Fe10Bi4As (R-3m)

The starting structure is that of Rh10As4P (R-3m), with Rh replaced by Fe, P replaced by As, and As replaced by Bi.

Method
VASP relaxed the atoms and the lattice in PBE, with PBE PAW potentials (Fe_pv, As, Bi), a 520 eV cutoff, Gaussian smearing of 0.1 eV and 8×8×8 k-points along the computed cell's own vectors. The spins are collinear and spin–orbit coupling is left out, so no moment has an orbital part. An atom's moment is the part within a sphere round it, so the atoms' moments needn't add up to the cell's. In a test, such moments on V to Ni lay typically 0.2 to 0.4 μB from measured ordered moments. In a test, a search of spin orders like the one below ended with antiparallel spins for three in four known antiferromagnets, and with parallel ones for seven in eight ferromagnets.

Computing times, on virtual CPUs of a shared Intel Xeon server
Method | k-points | Work | Runs | Total CPU time
PBE (VASP) | 8×8×8 | 1 cell of 15 atoms, relaxed | 7 | 24 h
A total includes any relaxation, mostly from another method's geometry, and further runs for band edges, spin states, other properties or references, whose cells and meshes can differ.

A machine-learned potential finds that the relaxed structure, once disturbed, distorts and gains about 165 meV per atom or more. The atoms moved far, or the cell changed much in shape, as it relaxed. So its bonds may not be those of the starting structure. The PBE formation energy is against the pure elements, each relaxed by the same method, and has no fitted corrections. In a test on known compounds, such values lay typically 0.05 eV per atom from measured enthalpies, and over 0.18 in one case of ten.

Results
Net spin moment of the 15-atom cell: PBE gives 25.41 μB
Formation energy: PBE gives 0.541 eV/atom
Volume: PBE gives 18.10 Å³ per atom

In PBE the state given has parallel spins, and no gap or one of under 0.1 eV. Its spins started with sizes of 3 μB on Fe. The crystal was first relaxed from a start with parallel spins, and two other patterns of signs were then tried at that geometry. The first state is the one given. The nearest other had antiparallel spins that don't cancel, with a net moment of 15.07 μB for this cell, and lay 17 meV per atom of Fe above it. An order that wasn't tried may lie lower. The relaxation kept the symmetry of the atoms and their starting spins. Any distortions of under 0.02 Å were then averaged out.

As the formation energy is positive, the crystal is unstable against its elements in this method.

Structure
The crystal is trigonal, R-3m (No. 166, hexagonal axes), with a = 3.732 Å, c = 67.534 Å. These and the sites are of the conventional cell, and the computed one has 15 atoms.

Element | Site | Position | Spin moment in PBE (μB)
Fe | 6c | 0, 0, 0.0363 | 2.54
Fe | 6c | 0, 0, 0.1583 | 2.59
Fe | 6c | 0, 0, 0.4389 | 2.58
Fe | 6c | 0, 0, 0.3511 | 2.44
Fe | 6c | 0, 0, 0.2445 | 2.61
As | 3a | 0, 0, 0 | −0.06
Bi | 6c | 0, 0, 0.3956 | −0.10
Bi | 6c | 0, 0, 0.2014 | −0.08